Relaxed structures: CuAlTe2

Films of CuAlTe2 with (11-20) faces were cut to different thicknesses. Each has the bulk's composition, and bare surfaces. Indices refer to the conventional cell of the ordered crystal (R-3m). On the cubic axes of the simpler crystal in which Al and Cu aren't told apart, (11-20) is of the type {110}. The in-plane lattice was held at the bulk's, and all atoms relaxed.

The (11-20) surface of CuAlTe2 (R-3m), 4.0 Å film, relaxed in PBEsol (VASP):
8
Lattice="6.8112 0.0069 0 -2.3018 6.4499 0 0 0 14.9778" pbc="T T F"
Te 0.534 1.86 5.836
Te 3.975 4.596 5.836
Cu 2.255 3.228 6.815
Al -1.151 3.225 7.342
Al 0 0 7.636
Cu 3.406 0.003 8.163
Te 5.126 1.371 9.142
Te -0.616 5.085 9.142

The (11-20) surface of CuAlTe2 (R-3m), 5.9 Å film, relaxed in PBEsol (VASP):
12
Lattice="6.8112 0.0069 0 -2.3018 6.4499 0 0 0 16.9556" pbc="T T F"
Te 1.201 1.609 6.524
Te 3.309 4.848 6.524
Cu 3.406 0.003 6.652
Al -1.151 3.225 6.736
Al 0 0 8.478
Te 4.486 1.52 8.478
Cu 2.255 3.228 8.478
Te 0.023 4.937 8.478
Al -1.151 3.225 10.22
Cu 3.406 0.003 10.304
Te 1.201 1.609 10.432
Te 3.309 4.848 10.432

The (11-20) surface of CuAlTe2 (R-3m), 7.9 Å film, relaxed in PBEsol (VASP):
16
Lattice="6.8112 0.0069 0 -2.3018 6.4499 0 0 0 18.9335" pbc="T T F"
Te 0.548 1.857 4.63
Te 3.961 4.6 4.63
Cu 2.255 3.228 5.635
Al -1.151 3.225 6.118
Al 0 0 6.427
Cu 3.406 0.003 6.798
Te 5.074 1.363 7.891
Te -0.564 5.094 7.891
Te 0.586 1.869 11.042
Te 3.923 4.588 11.042
Cu 2.255 3.228 12.135
Al -1.151 3.225 12.506
Al 0 0 12.815
Cu 3.406 0.003 13.299
Te 5.112 1.375 14.304
Te -0.603 5.082 14.304
